LaPt4Ag (F-43m)

LaPt4Ag was built from CaPt4Ag (F-43m) by replacing Ca by La.

How was it computed?
Structure relaxed by r2SCAN in our DFT code. Relaxed separately: PBEsol (our DFT code).

Computing times, on virtual CPUs of a shared AMD EPYC server
Method | k-points | One run
r2SCAN (our DFT code) | 9×9×9 | 30 s on 1 CPU
PBEsol (our DFT code) | 9×9×9 | 23 s on 1 CPU
SCAN (GPAW) | 9×9×9 | not given
MS-B86bl (VASP) | 9×9×9 | not given
HSE06 (our DFT code) | 7×7×7 | 50 s on 6 CPUs
N12-SX (VASP) | 8×8×8 | not given
One run is the wall time to compute the 6-atom cell from scratch, at fixed geometry with those k-points, plus any analysis of its bands, orbitals and charges, which differs between methods. N12-SX (VASP) takes its exact exchange from every second k-point along each axis.

The plasma energy is the unscreened one, from the bands' slopes on the Fermi surface, which was sampled on a fine grid of its own, and not on the k-mesh. It is not the plasmon's energy, which is shifted by transitions between bands. Among metals that have been measured, Drude fits to optical data mostly come within 10% of such values for simple and noble metals. They are up to about 40% lower for transition metals and their compounds, and lower still for strongly correlated ones. Spin-orbit coupling can matter with Pt: in tests on metals with 5d elements, it lowered the plasma energy by 5% typically and 17% at most. The resistivity is only the part that phonons cause in a perfect, ordered crystal, by the Boltzmann equation with harmonic phonons and no thermal expansion. In tests, half of 74 compounds measured 1.1 to 2 times r2SCAN's value, or 1.2 to 2.1 times PBEsol's, in part from their defects. A quarter measured more, carbides often several times as much, and a few about a third less than was computed. Spin-orbit coupling is left out, and can matter with Pt: in tests with Ta, W, Re, Ir and Pt, leaving it out put the resistivity 4 to 36% low.

Where are the atoms?
The crystal is cubic (F-43m). Its primitive cell in fractional coordinates:
a, b, c = 5.401, 5.401, 5.401 Å; α, β, γ = 60°, 60°, 60°
La 0 0 0
Ag 0.75 0.75 0.75
Pt 0.3757 0.873 0.3757
Pt 0.3757 0.3757 0.873
Pt 0.3757 0.3757 0.3757
Pt 0.873 0.3757 0.3757

What does the calculation predict?
Formation energy (eV/atom): r2SCAN gives −0.792, PBEsol gives −0.693
Volume per atom (Å³): r2SCAN gives 18.56, PBEsol gives 18.09
Resistivity from phonons at 300 K (mean over directions), in μΩ cm: r2SCAN gives 38.1, PBEsol gives 37.3
Drude plasma energy (mean over directions), in eV: r2SCAN gives 4.90, PBEsol gives 4.74

It has no band gap in r2SCAN, and the states at the Fermi level are mainly Pt d. It has none in HSE06 or N12-SX either.

What is known of its stability?
At 0 K, r2SCAN finds no imaginary vibration in a supercell of 48 atoms.